Orthorhombic TaNbN2 from first principles

The starting structure is that of TaN (P-6m2), with 1/2 of the Ta replaced by Nb in one ordered arrangement.

Method
The geometry is from PBE (VASP, 520 eV cutoff) under symmetry constraints. Values from the machine-learned potential PET-MAD-S 1.6 follow a separate relaxation.

Computing times, on virtual CPUs of a shared server
Method | k-points | One run
PBE (VASP) | 10×10×2 | 4.2 min on 2 CPUs
TPSS (VASP) | 10×10×2 | 9.4 min on 6 CPUs
PET-MAD-S 1.6 | n/a | under 1 s on 1 CPU
One run is the wall time to compute the 12-atom cell from scratch, at fixed geometry with those k-points, plus any analysis of its bands, orbitals and charges, which differs between methods.

The density of states is a broadened average over interpolated bands, and can be 20% or more from the value at the Fermi level itself.

Structure
The crystal is orthorhombic (Pmm2). Its primitive cell in extended XYZ format, in Å:
12
Lattice="0 0 2.891 -2.9566 0 0 0 -15.357 0" pbc="T T T"
N -1.478 -0.834 0
N 0 -3.415 0
N -1.478 -5.975 0
N 0 -8.55 0
N -1.478 -11.089 0
N 0 -13.648 0
Nb -1.478 -2.566 1.445
Nb 0 -5.122 1.445
Nb -1.478 -7.68 1.445
Ta 0 -15.355 1.445
Ta 0 -10.232 1.445
Ta -1.478 -12.794 1.445

Stability
At 0 K, PET-MAD-S 1.6 finds no imaginary vibration in a supercell of 48 atoms.

Properties
Method | Formation energy (eV/atom) | Volume per atom (Å³) | Bulk modulus (GPa) | Density of states within 0.4 eV of E_F (states/eV per atom)
PBE | −1.164 | 10.94 | n/a | 0.09
PET-MAD-S 1.6 | −1.360 | 10.84 | 265 | n/a

It has no band gap in PBE, and the states at the Fermi level are mainly Nb d and Ta d.